Relaxed structures: Sr2TiRuO6

Biaxial strain was applied to Sr2TiRuO6 in the (001) plane. Positive strain is tensile. The atoms and the rest of the lattice relaxed, so that the only stress is the imposed one.

Sr2TiRuO6 (I4/m), spin-polarized, relaxed in PBE (Quantum ESPRESSO):
{"group": "I4/m", "cell": {"a": 5.561, "c": 7.907}, "sites": [["O", "4e", 0, 0, 0.2486], ["O", "8h", 0.2244, 0.7275, 0], ["Ru", "2b", 0, 0, 0.5], ["Sr", "4d", 0, 0.5, 0.25], ["Ti", "2a", 0, 0, 0]]}

Sr2TiRuO6 (I4/m), -1.2% biaxial strain in the (001) plane, spin-polarized, relaxed in PBE (Quantum ESPRESSO):
{"group": "I4/m", "cell": {"a": 5.494, "c": 7.979}, "sites": [["O", "4e", 0, 0, 0.2492], ["O", "8h", 0.2174, 0.7213, 0], ["Ru", "2b", 0, 0, 0.5], ["Sr", "4d", 0, 0.5, 0.25], ["Ti", "2a", 0, 0, 0]]}

Sr2TiRuO6 (I4/m), +1.2% biaxial strain in the (001) plane, spin-polarized, relaxed in PBE (Quantum ESPRESSO):
{"group": "I4/m", "cell": {"a": 5.627, "c": 7.843}, "sites": [["O", "4e", 0, 0, 0.2479], ["O", "8h", 0.2317, 0.7339, 0], ["Ru", "2b", 0, 0, 0.5], ["Sr", "4d", 0, 0.5, 0.25], ["Ti", "2a", 0, 0, 0]]}

Sr2TiRuO6 (I4/m), +2.4% biaxial strain in the (001) plane, other dimensions held, spin-polarized, relaxed in PBE (Quantum ESPRESSO):
{"group": "I4/m", "cell": {"a": 5.694, "c": 7.907}, "sites": [["O", "4e", 0, 0, 0.2479], ["O", "8h", 0.2349, 0.7368, 0], ["Ru", "2b", 0, 0, 0.5], ["Sr", "4d", 0, 0.5, 0.25], ["Ti", "2a", 0, 0, 0]]}
